Relaxed structures: AuCu3

The amount of In in AuCu3 was varied, by putting it in place of one Cu atom in cells of 32, 16 and 8 atoms. In each cell the atoms and the lattice relaxed.

AuCu3 (Pm-3m), relaxed in WC (SIESTA):
{"group": "Pm-3m", "cell": {"a": 3.715}, "sites": [["Au", "1a", 0, 0, 0], ["Cu", "3c", 0, 0.5, 0.5]]}

In substituting for Cu in AuCu3 (Pm-3m), 4.17% In, relaxed in r2SCAN (our DFT code):
{"group": "P4/mmm", "cell": {"a": 7.571, "c": 7.443}, "sites": [["Au", "4j", 0.257, 0.257, 0], ["Au", "4k", 0.2501, 0.2501, 0.5], ["Cu", "1b", 0, 0, 0.5], ["Cu", "1c", 0.5, 0.5, 0], ["Cu", "1d", 0.5, 0.5, 0.5], ["Cu", "2e", 0, 0.5, 0.5], ["Cu", "2f", 0, 0.5, 0], ["Cu", "8s", 0, 0.2602, 0.2545], ["Cu", "8t", 0.2517, 0.5, 0.253], ["In", "1a", 0, 0, 0]]}

In substituting for Cu in AuCu3 (Pm-3m), 4.17% In, relaxed in PBEsol (our DFT code):
{"group": "P4/mmm", "cell": {"a": 7.529, "c": 7.392}, "sites": [["Au", "4j", 0.2569, 0.2569, 0], ["Au", "4k", 0.2501, 0.2501, 0.5], ["Cu", "1b", 0, 0, 0.5], ["Cu", "1c", 0.5, 0.5, 0], ["Cu", "1d", 0.5, 0.5, 0.5], ["Cu", "2e", 0, 0.5, 0.5], ["Cu", "2f", 0, 0.5, 0], ["Cu", "8s", 0, 0.2596, 0.2543], ["Cu", "8t", 0.2516, 0.5, 0.2529], ["In", "1a", 0, 0, 0]]}

In substituting for Cu in AuCu3 (Pm-3m), 4.17% In, relaxed in r2SCAN+SOC (our DFT code):
{"group": "P4/mmm", "cell": {"a": 7.561, "c": 7.431}, "sites": [["Au", "4j", 0.257, 0.257, 0], ["Au", "4k", 0.2502, 0.2502, 0.5], ["Cu", "1b", 0, 0, 0.5], ["Cu", "1c", 0.5, 0.5, 0], ["Cu", "1d", 0.5, 0.5, 0.5], ["Cu", "2e", 0, 0.5, 0.5], ["Cu", "2f", 0, 0.5, 0], ["Cu", "8s", 0, 0.2599, 0.2545], ["Cu", "8t", 0.2516, 0.5, 0.2529], ["In", "1a", 0, 0, 0]]}

In substituting for Cu in AuCu3 (Pm-3m), 8.33% In, relaxed in r2SCAN (our DFT code):
{"group": "I4/mmm", "cell": {"a": 7.663, "c": 7.432}, "sites": [["Au", "8h", 0.2437, 0.2437, 0.5], ["Cu", "2b", 0, 0, 0.5], ["Cu", "4c", 0, 0.5, 0], ["Cu", "16n", 0, 0.2592, 0.2521], ["In", "2a", 0, 0, 0]]}

In substituting for Cu in AuCu3 (Pm-3m), 8.33% In, relaxed in PBEsol (our DFT code):
{"group": "I4/mmm", "cell": {"a": 7.608, "c": 7.406}, "sites": [["Au", "8h", 0.2437, 0.2437, 0.5], ["Cu", "2b", 0, 0, 0.5], ["Cu", "4c", 0, 0.5, 0], ["Cu", "16n", 0, 0.2586, 0.2519], ["In", "2a", 0, 0, 0]]}

In substituting for Cu in AuCu3 (Pm-3m), 8.33% In, relaxed in r2SCAN+SOC (our DFT code):
{"group": "I4/mmm", "cell": {"a": 7.643, "c": 7.442}, "sites": [["Au", "8h", 0.2437, 0.2437, 0.5], ["Cu", "2b", 0, 0, 0.5], ["Cu", "4c", 0, 0.5, 0], ["Cu", "16n", 0, 0.2588, 0.2523], ["In", "2a", 0, 0, 0]]}

In substituting for Cu in AuCu3 (Pm-3m), 16.7% In, relaxed in r2SCAN (our DFT code):
{"group": "I4/mmm", "cell": {"a": 5.525, "c": 7.474}, "sites": [["Au", "4c", 0, 0.5, 0], ["Cu", "2a", 0, 0, 0], ["Cu", "8f", 0.25, 0.25, 0.25], ["In", "2b", 0, 0, 0.5]]}

In substituting for Cu in AuCu3 (Pm-3m), 16.7% In, relaxed in PBEsol (our DFT code):
{"group": "I4/mmm", "cell": {"a": 5.496, "c": 7.411}, "sites": [["Au", "4c", 0, 0.5, 0], ["Cu", "2a", 0, 0, 0], ["Cu", "8f", 0.25, 0.25, 0.25], ["In", "2b", 0, 0, 0.5]]}

In substituting for Cu in AuCu3 (Pm-3m), 16.7% In, relaxed in r2SCAN+SOC (our DFT code):
{"group": "I4/mmm", "cell": {"a": 5.517, "c": 7.464}, "sites": [["Au", "4c", 0, 0.5, 0], ["Cu", "2a", 0, 0, 0], ["Cu", "8f", 0.25, 0.25, 0.25], ["In", "2b", 0, 0, 0.5]]}

In substituting for Cu in AuCu3 (Pm-3m), 16.7% In, relaxed in WC (SIESTA):
{"group": "I4/mmm", "cell": {"a": 5.562, "c": 7.319}, "sites": [["Au", "4c", 0, 0.5, 0], ["Cu", "2a", 0, 0, 0], ["Cu", "8f", 0.25, 0.25, 0.25], ["In", "2b", 0, 0, 0.5]]}
